Relaxed structures: ScAlN2

In ScAlN2, one Al atom in 9 (site 3 of 3) was replaced by Si, Ge or Pb. All runs used one cell of 36 atoms, in which the atoms and the lattice relaxed.

Si substituting for Al (site 3 of 3) in ScAlN2 (Cm), 1 in 9, relaxed in r2SCAN:
36
Lattice="5.0144 4.5064 -0.0297 -5.0144 4.5064 0.0297 -3.6925 0 7.8681" pbc="T T T"
Sc -0.003 2.998 0.044
Sc 4.995 4.506 0.002
Sc -0.003 6.015 0.044
N 1.452 4.506 0.784
N -3.523 3.065 0.851
N -3.523 5.948 0.851
Al 2.711 3.006 1.308
Si -2.265 4.506 1.266
Al 2.711 6.006 1.308
N -1.005 3.099 1.942
N -1.005 5.914 1.942
N -5.925 4.506 2.017
Al 0.465 4.506 2.616
Al -4.505 3.046 2.671
Al -4.505 5.966 2.671
N 1.695 2.995 3.188
N -3.293 4.506 3.233
N 1.695 6.018 3.188
Sc -1.829 3.004 3.888
Sc 3.154 4.506 3.856
Sc -1.829 6.008 3.888
N -0.361 4.506 4.55
N -5.37 3.011 4.573
N -5.37 6.002 4.573
Al -4.075 4.506 5.125
Al 0.9 3.008 5.162
Al 0.9 6.005 5.162
N -2.894 3.012 5.837
N 2.137 4.506 5.8
N -2.894 6.001 5.837
Sc -1.404 1.504 6.53
Sc -1.407 4.506 6.548
Sc -1.404 7.509 6.53
N -5.083 1.507 7.28
N -5.083 7.505 7.28
N -5.155 4.506 7.421

Si substituting for Al (site 3 of 3) in ScAlN2 (Cm), 1 in 9, relaxed in PBEsol:
36
Lattice="4.9944 4.4982 -0.0265 -4.9944 4.4982 0.0265 -3.6729 0 7.8245" pbc="T T T"
Sc 0.006 2.995 0.045
Sc 0.006 6.002 0.045
Sc -5.006 4.498 0.056
N -3.51 3.057 0.83
N 1.445 4.498 0.768
N -3.51 5.94 0.83
Al 2.71 3.003 1.301
Si -2.268 4.498 1.281
Al 2.71 5.994 1.301
N -0.994 3.085 1.932
N -0.994 5.911 1.932
N -5.904 4.498 1.997
Al 0.459 4.498 2.608
Al -4.503 3.03 2.652
Al -4.503 5.966 2.652
N 1.695 2.991 3.174
N -3.264 4.498 3.184
N 1.695 6.006 3.174
Sc 3.133 4.498 3.84
Sc -1.829 2.997 3.872
Sc -1.829 5.999 3.872
N -5.353 3.008 4.546
N -0.368 4.498 4.527
N -5.353 5.989 4.546
Al -4.072 4.498 5.128
Al 0.889 3.002 5.161
Al 0.889 5.995 5.161
N -2.868 3.007 5.81
N 2.143 4.498 5.78
N -2.868 5.989 5.81
Sc -1.394 1.499 6.494
Sc -1.399 4.498 6.507
Sc -1.394 7.497 6.494
N -5.045 1.504 7.218
N -5.045 7.492 7.218
N -5.114 4.498 7.358

Ge substituting for Al (site 3 of 3) in ScAlN2 (Cm), 1 in 9, relaxed in r2SCAN:
36
Lattice="5.0307 4.5277 -0.021 -5.0307 4.5277 0.021 -3.691 0 7.8606" pbc="T T T"
Sc -0.004 3.014 0.032
Sc 5.002 4.528 0.004
Sc -0.004 6.041 0.032
N -3.563 3.03 0.823
N 1.452 4.528 0.788
N -3.563 6.025 0.823
Al 2.721 3.043 1.313
Ge -2.308 4.528 1.328
Al 2.721 6.013 1.313
N -0.949 3.047 1.964
N -5.954 4.528 2
N -0.949 6.009 1.964
Al 0.494 4.528 2.63
Al -4.543 3.034 2.672
Al -4.543 6.022 2.672
N 1.716 3.013 3.199
N -3.312 4.528 3.216
N 1.716 6.042 3.199
Sc -1.838 3.016 3.899
Sc 3.18 4.528 3.864
Sc -1.838 6.039 3.899
N -0.354 4.528 4.544
N -5.381 3.02 4.561
N -5.381 6.035 4.561
Al 0.913 3.024 5.161
Al -4.121 4.528 5.208
Al 0.913 6.031 5.161
N -2.882 3.021 5.828
N 2.155 4.528 5.807
N -2.882 6.035 5.828
Sc -1.398 1.516 6.521
Sc -1.397 4.528 6.541
Sc -1.398 7.54 6.521
N -0.058 3.016 7.245
N -5.089 1.512 7.266
N -5.082 4.528 7.253

Ge substituting for Al (site 3 of 3) in ScAlN2 (Cm), 1 in 9, relaxed in PBEsol:
36
Lattice="5.0109 4.518 -0.0228 -5.0109 4.518 0.0228 -3.6794 0 7.8326" pbc="T T T"
Sc 0.006 3.008 0.031
Sc 4.991 4.518 0.001
Sc 0.006 6.028 0.031
N -3.551 3.021 0.809
N 1.445 4.518 0.772
N -3.551 6.015 0.809
Al 2.719 3.036 1.305
Ge -2.296 4.518 1.322
Al 2.719 6 1.305
N -0.942 3.035 1.956
N -5.932 4.518 1.991
N -0.942 6.001 1.956
Al 0.483 4.518 2.623
Al -4.538 3.023 2.663
Al -4.538 6.013 2.663
N 1.711 3.007 3.188
N -3.298 4.518 3.206
N 1.711 6.029 3.188
Sc -1.842 3.009 3.887
Sc 3.156 4.518 3.851
Sc -1.842 6.027 3.887
N -5.372 3.014 4.549
N -0.366 4.518 4.529
N -5.372 6.022 4.549
Al 0.897 3.017 5.165
Al -4.115 4.518 5.204
Al 0.897 6.019 5.165
N -2.863 3.014 5.814
N 2.154 4.518 5.792
N -2.863 6.022 5.814
Sc -1.395 1.511 6.493
Sc -1.396 4.518 6.512
Sc -1.395 7.525 6.493
N -5.059 1.509 7.224
N -5.056 4.518 7.218
N -5.059 7.527 7.224

Pb substituting for Al (site 3 of 3) in ScAlN2 (Cm), 1 in 9, relaxed in r2SCAN:
36
Lattice="5.0811 4.597 -0.0171 -5.0811 4.597 0.0171 -3.7217 0 7.9092" pbc="T T T"
Sc -0.004 3.051 0.009
Sc 5.033 4.597 0.002
Sc -0.004 6.143 0.009
N 1.41 1.636 0.761
N 1.446 4.597 0.816
N 1.41 7.558 0.761
Al 2.744 3.127 1.334
Pb -2.28 4.597 1.34
Al 2.744 6.067 1.334
N -0.896 2.896 2.014
N 4.113 4.597 1.958
N -0.896 6.298 2.014
Al 0.452 1.558 2.687
Al 0.596 4.597 2.709
Al 0.452 7.637 2.687
N 1.748 3.07 3.253
N -3.429 4.597 3.348
N 1.748 6.124 3.253
Sc -1.861 3.044 3.941
Sc -6.913 4.597 3.94
Sc -1.861 6.15 3.941
N -0.356 4.597 4.546
N -5.447 3.05 4.595
N -5.447 6.144 4.595
Al 0.926 3.074 5.206
Al 0.926 6.12 5.206
Al -4.169 4.597 5.253
N -2.879 3.051 5.866
N 2.188 4.597 5.855
N -2.879 6.143 5.866
Sc -1.409 1.553 6.537
Sc -1.409 7.641 6.537
Sc -1.406 4.597 6.573
N -5.048 4.597 7.105
N -0.051 3.072 7.257
N -0.051 6.122 7.257

Pb substituting for Al (site 3 of 3) in ScAlN2 (Cm), 1 in 9, relaxed in PBEsol:
36
Lattice="5.0605 4.5764 -0.0192 -5.0605 4.5764 0.0192 -3.7101 0 7.8796" pbc="T T T"
Sc 0.005 3.042 0.001
Sc 5.015 4.576 -0.006
Sc 0.005 6.111 0.001
N 1.402 1.623 0.756
N 1.443 4.576 0.791
N 1.402 7.53 0.756
Al 2.735 3.117 1.318
Pb -2.278 4.576 1.332
Al 2.735 6.036 1.318
N -0.875 2.931 2.007
N 4.106 4.576 1.951
N -0.875 6.221 2.007
Al 0.447 1.547 2.676
Al -4.613 3.029 2.695
Al 0.56 4.576 2.681
N 1.746 3.053 3.233
N 1.746 6.1 3.233
N -3.411 4.576 3.335
Sc -1.859 3.032 3.931
Sc 3.214 4.576 3.889
Sc -1.859 6.12 3.931
N -0.364 4.576 4.541
N -5.437 3.037 4.583
N -5.437 6.116 4.583
Al 0.913 3.062 5.199
Al -4.155 4.576 5.238
Al 0.913 6.091 5.199
N -2.867 3.038 5.847
N 2.18 4.576 5.837
N -2.867 6.115 5.847
Sc -1.406 1.543 6.512
Sc -1.401 4.576 6.546
Sc -1.406 7.61 6.512
N -5.029 4.576 7.093
N -0.051 3.054 7.234
N -0.051 6.099 7.234
